Relaxed structures: GeSe

One point defect at a time was put into a sheet of GeSe: Ge vacancy; Se vacancy. The perfect cell has 36 atoms. Its lattice was held, and the atoms relaxed.

A neutral Ge vacancy in a sheet of GeSe, 36-atom cell, relaxed in PBEsol (GPAW):
35
Lattice="11.8251 0 0 0 12.153 0 0 0 15.7833" pbc="T T F"
Se 0.908 1.85 6.52
Se 5.005 1.85 6.52
Se 0.987 5.933 6.544
Se 4.926 5.933 6.544
Se 1.023 10.007 6.538
Se 4.89 10.007 6.538
Se 8.869 1.903 6.568
Se 8.869 5.916 6.551
Se 8.869 9.984 6.56
Ge 6.901 7.769 6.735
Ge 10.837 7.769 6.735
Ge 2.956 11.84 6.747
Ge 6.848 3.683 6.775
Ge 10.89 3.683 6.775
Ge 2.956 7.694 6.755
Ge 6.818 11.917 6.753
Ge 10.92 11.917 6.753
Ge 8.869 1.638 9.049
Ge 1.069 1.778 8.983
Ge 4.844 1.778 8.983
Ge 1.09 5.64 9.014
Ge 4.823 5.64 9.014
Ge 8.869 5.722 9.034
Ge 0.97 9.756 9.015
Ge 4.942 9.756 9.015
Ge 8.869 9.829 9.016
Se 6.883 7.954 9.235
Se 10.855 7.954 9.235
Se 2.956 12.025 9.231
Se 2.956 3.893 9.333
Se 6.88 3.904 9.264
Se 10.858 3.904 9.264
Se 2.956 7.931 9.253
Se 6.883 12.033 9.265
Se 10.855 12.033 9.265

A neutral Se vacancy in a sheet of GeSe, 36-atom cell, relaxed in PBEsol (GPAW):
35
Lattice="11.8251 0 0 0 12.153 0 0 0 15.7833" pbc="T T F"
Se 0.99 5.968 6.502
Se 4.922 5.968 6.502
Se 8.869 5.986 6.536
Se 8.869 1.869 6.586
Se 1.032 1.952 6.59
Se 4.881 1.952 6.59
Se 0.959 10.003 6.583
Se 4.954 10.003 6.583
Ge 6.875 3.693 6.697
Ge 10.862 3.693 6.697
Ge 2.956 3.866 6.697
Ge 2.956 7.796 6.668
Se 8.869 10.041 6.691
Ge 2.956 11.834 6.737
Ge 6.903 7.78 6.762
Ge 10.835 7.78 6.762
Ge 6.911 11.842 6.798
Ge 10.827 11.842 6.798
Ge 1.42 5.359 8.862
Ge 4.492 5.359 8.862
Ge 8.869 5.732 9.018
Ge 0.988 1.706 9.072
Ge 4.925 1.706 9.072
Ge 8.869 1.752 9.088
Ge 0.99 9.751 9.066
Ge 4.922 9.751 9.066
Se 6.833 3.966 9.168
Se 10.905 3.966 9.168
Se 2.956 7.897 9.164
Se 6.904 7.936 9.249
Se 10.834 7.936 9.249
Ge 8.869 9.706 9.199
Se 2.956 12.011 9.216
Se 6.854 12.083 9.295
Se 10.884 12.083 9.295
